Computed properties of CsMg4PAs2 (P4/mmm)

The starting structure is a calculated one from the Open Quantum Materials Database.

Method
The geometry is from PBEsol (VASP, 450 eV cutoff) under symmetry constraints. Values from the hybrid HSE06 (VASP), the machine-learned potential MACE-MPA-0 and r2SCAN (VASP) follow a separate relaxation.

Computing times, on virtual CPUs of a shared Intel Xeon server
Method | k-points | One run
PBEsol (VASP) | 5×5×2 | 27 s on 1 CPU
r2SCAN (VASP) | 5×5×2 | 95 s on 1 CPU
OFR2 (VASP) | 5×5×2 | 1.8 min on 1 CPU
DD-r2SCANH (VASP) | 3×3×1 | 45 s on 1 CPU
HSE06 (VASP) | 4×4×2 | 3.1 min on 8 CPUs
MACE-MPA-0 | n/a | under 1 s on 1 CPU
One run is the wall time to compute the 8-atom cell from scratch, at fixed geometry with those k-points, plus any analysis of its bands, orbitals and charges, which differs between methods. One run of DD-r2SCANH (VASP) leaves out the run for its permittivity. Semilocal runs correct the energies, forces and stresses of HSE06 (VASP) for a coarse k-mesh, and a single run's time leaves them out.

The formation energy's elemental references include orthorhombic P. The HSE06 k-mesh is coarse, which can put its gap about 0.05 eV off.

Structure
The crystal is tetragonal, P4/mmm (No. 123), with a = 4.414 Å, c = 10.549 Å. Its sites are Mg 4i (0, 1/2, 0.3465); P 1b (0, 0, 1/2); As 2h (1/2, 1/2, 0.2159); Cs 1a (0, 0, 0).

Properties
Band gap (eV): PBEsol gives 1.18, HSE06 gives 1.97, r2SCAN gives 1.70
Formation energy (eV/atom): PBEsol gives −0.656, HSE06 gives −0.773, MACE-MPA-0 gives −0.633, r2SCAN gives −0.826
Volume per atom (Å³): PBEsol gives 25.70, HSE06 gives 26.32, MACE-MPA-0 gives 26.91, r2SCAN gives 26.29
Bulk modulus (GPa): PBEsol gives 30, MACE-MPA-0 gives 21, r2SCAN gives 31
Harmonic-mean electron mass (m_e): PBEsol gives 0.333
Harmonic-mean hole mass (m_e): PBEsol gives 1.04, HSE06 gives 0.95, r2SCAN gives 1.00
Shear modulus (GPa): PBEsol gives 21, MACE-MPA-0 gives 14, r2SCAN gives 22
Debye temperature from elasticity (K): PBEsol gives 279, MACE-MPA-0 gives 231, r2SCAN gives 287
Highest TO phonon at Γ (cm⁻¹): PBEsol gives 318, HSE06 gives 325, MACE-MPA-0 gives 278, r2SCAN gives 326

In PBEsol the gap is nearly direct; the valence edge is mainly As p and P p.

Stability
At 0 K, PBEsol finds no imaginary vibration at the zone centre.